Relaxed structures: NbN

A uniaxial stress strained NbN along [0001]. Positive strain is tensile. The atoms and the rest of the lattice relaxed, so that the only stress is the imposed one.

NbN (P63/mmc), -1% uniaxial strain along [0001], relaxed in PBE (VASP):
{"group": "P6_3/mmc", "cell": {"a": 2.988, "c": 5.508}, "sites": [["N", "2a", 0, 0, 0], ["Nb", "2c", "1/3", "2/3", 0.25]]}

NbN (P63/mmc), +1% uniaxial strain along [0001], relaxed in PBE (VASP):
{"group": "P6_3/mmc", "cell": {"a": 2.976, "c": 5.62}, "sites": [["N", "2a", 0, 0, 0], ["Nb", "2c", "1/3", "2/3", 0.25]]}

NbN (P63/mmc), +2% uniaxial strain along [0001], relaxed in PBE (VASP):
{"group": "P6_3/mmc", "cell": {"a": 2.97, "c": 5.675}, "sites": [["N", "2a", 0, 0, 0], ["Nb", "2c", "1/3", "2/3", 0.25]]}

NbN (P63/mmc), +2% uniaxial strain along [0001], other dimensions held, relaxed in PBE (VASP):
{"group": "P6_3/mmc", "cell": {"a": 2.982, "c": 5.675}, "sites": [["N", "2a", 0, 0, 0], ["Nb", "2c", "1/3", "2/3", 0.25]]}
